LiMn2Se4 (Fd-3m)

The starting structure is that of LiMn2S4 (Fd-3m), with S replaced by Se.

Method
PBE: plane-wave DFT (VASP), gave the structure
SevenNet-0: machine-learned potential, relaxed for itself
rSCAN: meta-GGA DFT (GPAW), at the PBE geometry
LDA: plane-wave DFT (GPAW), at the PBE geometry

Computing times, on virtual CPUs of a shared server
Method | k-points | One run
PBE (VASP) | 5×5×5 | not given
LDA (GPAW) | 5×5×5 | 3.9 min on 2 CPUs
rSCAN (GPAW) | 5×5×5 | 13 min on 8 CPUs
HSE06 (VASP) | 3×3×3 | not given
SevenNet-0 | n/a | under 1 s on 1 CPU
One run is the wall time to compute the 14-atom cell from scratch, at fixed geometry with those k-points, plus any analysis of its bands, orbitals and charges, which differs between methods.

The density of states is a broadened average over interpolated bands, and can be 20% or more from the value at the Fermi level itself. The formation energy's elemental references include antiferromagnetic fcc Mn. Bulk LiMn2Se4 was computed with parallel spins. At its relaxed geometry under PBE, one antiparallel start ends within 15 meV per magnetic atom, so the true order is left open.

Structure
The crystal is cubic (Fd-3m). Its primitive cell in extended XYZ format, in Å:
14
Lattice="0 5.288 5.288 5.288 0 5.288 5.288 5.288 0" pbc="T T T"
Li 2.644 2.644 2.644
Li 0 0 0
Mn 6.61 3.966 3.966
Mn 3.966 3.966 6.61
Mn 6.61 6.61 6.61
Mn 3.966 6.61 3.966
Se 9.141 6.723 6.723
Se 6.723 6.723 9.141
Se 9.141 9.141 9.141
Se 4.079 6.497 6.497
Se 6.497 4.079 6.497
Se 6.497 6.497 4.079
Se 6.723 9.141 6.723
Se 4.079 4.079 4.079

Properties
Property | Method and value
Formation energy (eV/atom) | PBE gives −0.622, SevenNet-0 gives −0.570
Spin moment per atom (μB) | PBE gives 0.99, rSCAN gives 1.00, LDA gives 0.89
Volume per atom (Å³) | PBE gives 21.12, SevenNet-0 gives 21.50
Bulk modulus (GPa) | SevenNet-0 gives 32
Density of states within 0.4 eV of E_F (states/eV per atom) | PBE gives 0.48, rSCAN gives 0.35, LDA gives 0.59

It has no band gap in PBE, and the states at the Fermi level are mainly Mn d and Se p.

Stability
At 0 K, SevenNet-0 finds no imaginary vibration at the zone centre.